Relaxed structures: ZrBr3

The amount of I in ZrBr3 was varied, by putting it in place of one Br atom in cells of 24 and 8 atoms. In each cell the atoms and the lattice relaxed.

ZrBr3 (P63/mcm), relaxed in PBE+D3(BJ) (VASP):
{"group": "P6_3/mcm", "cell": {"a": 6.718, "c": 6.176}, "sites": [["Br", "6g", 0, 0.3288, 0.75], ["Zr", "2b", 0, 0, 0]]}

I substituting for Br in ZrBr3 (P63/mcm), 5.56% I, relaxed in PBE+D3(BJ) (VASP):
24
Lattice="5.8166 -3.4067 6.2054 0 6.8238 6.211 -5.8166 -3.4067 6.2054" pbc="T T T"
Zr 0 -0.007 3.094
Br -1.893 -1.134 4.652
Br 1.893 -1.134 4.652
I 0 2.402 4.668
Zr 0 -0.024 6.221
Br -3.899 -2.32 7.746
Br 3.899 -2.32 7.746
Br 0 4.612 7.746
Br 0 -2.238 7.771
Br -1.923 1.056 7.78
Br 1.923 1.056 7.78
Zr 0 -0.025 9.318
Br 0 2.203 10.842
Br 0 -4.587 10.865
Br -1.899 -1.128 10.88
Br 1.899 -1.128 10.88
Br -3.893 2.352 10.852
Br 3.893 2.352 10.852
Zr 0 -6.805 12.403
Zr 0 0.014 12.412
Br 0 -2.181 13.976
Br -1.91 1.126 13.955
Br 1.91 1.126 13.955
Zr 0 0.036 15.517

I substituting for Br in ZrBr3 (P63/mcm), 16.7% I, relaxed in PBE+D3(BJ) (VASP):
8
Lattice="0 0 6.2216 5.808 3.49 0 0 6.98 0" pbc="T T T"
Br 3.877 4.539 1.555
Br 0 4.751 1.555
Br 1.931 8.029 1.555
Zr 0 6.971 3.114
I 0 2.42 4.666
Br 3.914 2.354 4.666
Br 1.894 5.844 4.666
Zr 0 6.971 6.218
